SnGeSe3S (P1)

SnGeSe3S was modelled from SnGeS4 (I-4; itself made from GeS2 by substitution) by replacing 75% of the S by Se in an ordered pattern.

Method
We optimised the atoms and lattice with plane-wave PBEsol in GPAW. We then ran mBJ (VASP) on the result. For comparison we relaxed it with the machine-learned potential PET-OMat-S.

Computing times, on virtual CPUs of a shared server
Method | k-points | One run
PBEsol (GPAW) | 6×6×6 | 3.9 min on 2 CPUs
mBJ (VASP) | 6×6×6 | not given
PET-OMat-S | n/a | under 1 s on 1 CPU
One run is the wall time to compute the 6-atom cell from scratch, at fixed geometry with those k-points, plus any analysis of its bands, orbitals and charges, which differs between methods.

The formation energy's elemental references include the S8 molecule.

Structure
data_SnGeSe3S
_symmetry_space_group_name_H-M 'P1'
_symmetry_Int_Tables_number 1
_cell_length_a 5.751
_cell_length_b 5.839
_cell_length_c 6.393
_cell_angle_alpha 117
_cell_angle_beta 115.77
_cell_angle_gamma 90.26
loop_
_atom_site_label
_atom_site_fract_x
_atom_site_fract_y
_atom_site_fract_z
Se1 0.3885 0.3474 0.2473
Se2 0.6516 0.1356 0.7528
Se3 0.8538 0.8895 0.243
S1 0.1082 0.6349 0.7591
Ge1 0.0016 0.9943 0.9968
Sn1 0.2464 0.7483 0.501

Sn has 1 S at 2.43 and 3 Se at 2.55 Å; Ge has 1 S at 2.24 and 3 Se at 2.37 Å.

Properties
Property | Method and value
Band gap (eV) | PBEsol gives 1.31, mBJ gives 2.12
Formation energy (eV/atom) | PBEsol gives −0.272, PET-OMat-S gives −0.297
Volume per atom (Å³) | PBEsol gives 27.78, PET-OMat-S gives 31.24
Bulk modulus (GPa) | PET-OMat-S gives 12
Harmonic-mean electron mass (m_e) | PBEsol gives 0.216
Harmonic-mean hole mass (m_e) | PBEsol gives 0.39

In PBEsol the gap is direct; the valence edge is mainly Se p; the conduction edge is mainly Se p and Sn s.

Stability
At 0 K, PET-OMat-S finds no imaginary vibration in a supercell of 48 atoms.